Monoclinic Cr2Ti2HfZrN6 from first principles

Cr2Ti2HfZrN6 was modelled from CrTiZrN3 (Imm2; itself made from TiN by substitution) by replacing 50% of the Zr by Hf in an ordered pattern.

We optimised the atoms and lattice with plane-wave PBE in VASP, keeping the symmetry. We then ran r2SCAN (VASP) on the result. For comparison we relaxed it with the machine-learned potential MACE-MPA-0.

Computing times, on virtual CPUs of a shared server
Method | k-points | One run
PBE (VASP) | 7×7×6 | 3.6 min on 12 CPUs
r2SCAN (VASP) | 7×7×6 | 12 min on 8 CPUs
MACE-MPA-0 | n/a | 1.3 s on 1 CPU
One run is the wall time to compute the 12-atom cell from scratch, at fixed geometry with those k-points, plus any analysis of its bands, orbitals and charges, which differs between methods.

Bulk Cr2Ti2HfZrN6 was computed with parallel spins. At its relaxed geometry under PBE, one antiparallel start ends about 235 meV per magnetic atom higher, and no other order was tried.

The crystal is monoclinic (C2). Its primitive cell in POSCAR format:
Cr2Ti2HfZrN6
1.0
-1.5374 2.1904 4.5667
1.5374 -2.1904 4.5667
3.0743 4.3805 0
N Ti Cr Hf Zr
6 2 2 1 1
Direct
0.7467 0.2403 0.7476
0.2403 0.7467 0.2524
0.4125 0.9177 0.7486
0.9177 0.4125 0.2514
0.0948 0.5895 0.7478
0.5895 0.0948 0.2522
0.3403 0.3403 0
0.8394 0.8394 0.5
0.9955 0.9955 0
0.4961 0.4961 0.5
0.1638 0.1638 0.5
0.6635 0.6635 0

Method | Formation energy (eV/atom) | Spin moment per atom (μB) | Volume per atom (Å³) | Bulk modulus (GPa)
PBE | −1.285 | 0.35 | 10.25 | n/a
MACE-MPA-0 | −1.288 | n/a | 10.10 | 220
r2SCAN | n/a | 0.37 | n/a | n/a

It has no band gap in PBE, and the states at the Fermi level are mainly Cr d and Ti d.

At 0 K, MACE-MPA-0 finds no imaginary vibration at the zone centre.